Relaxed structures: In5P2As3

One point defect at a time was put into In5P2As3: As vacancy (site 1 of 3); In-on-As antisite (site 3 of 3); In vacancy (site 5 of 5). The perfect cell has 30 atoms. Its lattice was held, and the atoms relaxed.

In5P2As3 (Cm), relaxed in PBEsol (VASP):
{"group": "Cm", "cell": {"a": 7.358, "b": 4.248, "c": 17.504, "beta": 98.06}, "sites": [["As", "2a", 0.1017, 0.5, 0.805], ["As", "2a", 0.2002, 0, 0.6006], ["As", "2a", 0.2987, 0.5, 0.396], ["In", "2a", 0.0499, 0, 0.1499], ["In", "2a", 0.1524, 0.5, 0.957], ["In", "2a", 0.2507, 0, 0.7523], ["In", "2a", 0.3492, 0.5, 0.5475], ["In", "2a", 0.4476, 0, 0.3428], ["P", "2a", 0.001, 0, 0.0028], ["P", "2a", 0.3986, 0, 0.1961]]}

A neutral As vacancy (site 1 of 3) in In5P2As3 (Cm), 30-atom cell, spin-polarized, relaxed in PBEsol (VASP):
29
Lattice="-6.3725 3.6792 0 6.3725 3.6792 0 -2.1242 -1.2264 -17.3313" pbc="T T T"
In -4.243 2.432 -14.782
In 0.014 2.461 -14.788
In 4.233 2.468 -14.782
P -4.247 4.893 -13.967
P -0.01 4.914 -13.967
P -2.112 1.233 -13.943
In -2.108 1.236 -11.358
In -4.242 4.903 -11.388
In 0.001 4.912 -11.388
As 2.123 3.679 -10.462
As -6.354 3.676 -10.43
As -2.118 3.697 -10.43
In -0.002 0.018 -7.758
In -2.11 3.669 -7.758
In 2.134 3.685 -7.798
As -4.226 2.438 -6.831
As 0.002 2.454 -6.804
As 4.246 2.479 -6.831
In -3.955 2.207 -4.15
In -0.333 2.26 -4.115
In 4.182 2.83 -4.15
As -4.25 4.858 -3.503
As -0.042 4.928 -3.503
In -4.237 4.905 -0.887
In 0.005 4.915 -0.887
In -2.114 1.232 -0.817
P 0.007 0.009 -0.034
P -2.113 3.681 -0.034
P 2.132 3.684 -0.045

A neutral In-on-As antisite (site 3 of 3) in In5P2As3 (Cm), 30-atom cell, spin-polarized, relaxed in PBEsol (VASP):
30
Lattice="-6.3725 3.6792 0 6.3725 3.6792 0 -2.1242 -1.2264 -17.3313" pbc="T T T"
P -4.249 2.453 -17.305
P -0.01 2.452 -17.327
P -2.129 6.124 -17.327
In -4.235 2.461 -14.774
In -0.019 2.461 -14.794
In -2.127 6.112 -14.794
P -2.124 1.201 -14.019
P 2.103 1.239 -14.019
P 0.013 4.913 -14.015
In -2.115 1.185 -11.5
In 2.093 1.255 -11.5
In 0.034 4.925 -11.497
As -6.366 3.677 -10.473
As 2.126 3.686 -10.473
In -2.133 3.674 -10.288
In 0.003 0.002 -7.811
In 2.127 3.681 -7.811
In -2.118 3.683 -7.613
As -4.278 2.436 -6.854
As 0.037 2.435 -6.851
As 4.251 2.494 -6.851
In -4.275 2.438 -4.244
In 0.034 2.432 -4.241
In 4.248 2.493 -4.241
As -2.123 1.257 -3.36
As -4.221 4.891 -3.36
As -0.023 4.892 -3.374
In -0.01 4.9 -0.763
In -2.129 1.23 -0.746
In -4.248 4.9 -0.746

A neutral In vacancy (site 5 of 5) in In5P2As3 (Cm), 30-atom cell, spin-polarized, relaxed in PBEsol (VASP):
29
Lattice="-6.3725 3.6792 0 6.3725 3.6792 0 -2.1242 -1.2264 -17.3313" pbc="T T T"
P -4.245 2.454 -17.276
P 0.003 2.455 -17.276
P 4.254 2.456 -16.966
In -4.244 2.449 -14.688
In -0.001 2.458 -14.688
P -2.121 1.11 -14.059
P -0.099 4.967 -14.059
P 2.21 1.276 -14.049
In -2.126 1.209 -11.536
In 2.129 1.229 -11.529
In -0.016 4.913 -11.536
As -0.005 -0.003 -10.518
As -2.127 3.673 -10.531
As 2.117 3.679 -10.531
In 0.005 0.003 -7.875
In -2.123 3.673 -7.89
In 2.12 3.683 -7.89
As -4.244 2.45 -6.917
As 0 2.458 -6.917
As 4.244 2.45 -6.931
In -4.243 2.451 -4.254
In 0.002 2.458 -4.254
In 4.246 2.452 -4.268
As -2.111 1.217 -3.318
As 2.116 1.222 -3.318
As -0.001 4.921 -3.318
In -2.051 1.188 -0.616
In 2.059 1.189 -0.617
In 0.003 4.989 -0.616
